Relaxed structures: PtNi3Ge2Si2

Hydrostatic pressure was applied to PtNi3Ge2Si2. The atoms and the lattice relaxed at each pressure.

PtNi3Ge2Si2 (Pm), at 1.5 GPa, relaxed in PBE (VASP):
{"group": "Pm", "cell": {"a": 5.375, "b": 3.484, "c": 5.838, "beta": 90.39}, "sites": [["Ge", "1a", 0.1686, 0, 0.4233], ["Ge", "1b", 0.3079, 0.5, 0.9019], ["Ni", "1a", 0.5175, 0, 0.6954], ["Ni", "1a", 0.9959, 0, 0.8092], ["Ni", "1b", 0.9895, 0.5, 0.1823], ["Pt", "1b", 0.5096, 0.5, 0.311], ["Si", "1a", 0.693, 0, 0.0741], ["Si", "1b", 0.8179, 0.5, 0.6029]]}

PtNi3Ge2Si2 (Pm), at 3 GPa, relaxed in PBE (VASP):
{"group": "Pm", "cell": {"a": 5.358, "b": 3.476, "c": 5.815, "beta": 90.41}, "sites": [["Ge", "1a", 0.1677, 0, 0.4231], ["Ge", "1b", 0.3085, 0.5, 0.9016], ["Ni", "1a", 0.5178, 0, 0.6948], ["Ni", "1a", 0.9967, 0, 0.8098], ["Ni", "1b", 0.9891, 0.5, 0.1818], ["Pt", "1b", 0.5089, 0.5, 0.3114], ["Si", "1a", 0.6926, 0, 0.0741], ["Si", "1b", 0.8186, 0.5, 0.6033]]}

PtNi3Ge2Si2 (Pm), at 6 GPa, relaxed in PBE (VASP):
{"group": "Pm", "cell": {"a": 5.328, "b": 3.46, "c": 5.772, "beta": 90.43}, "sites": [["Ge", "1a", 0.1661, 0, 0.4227], ["Ge", "1b", 0.3097, 0.5, 0.901], ["Ni", "1a", 0.5183, 0, 0.6939], ["Ni", "1a", 0.9982, 0, 0.811], ["Ni", "1b", 0.9883, 0.5, 0.1811], ["Pt", "1b", 0.5077, 0.5, 0.3123], ["Si", "1a", 0.6918, 0, 0.0739], ["Si", "1b", 0.8199, 0.5, 0.604]]}
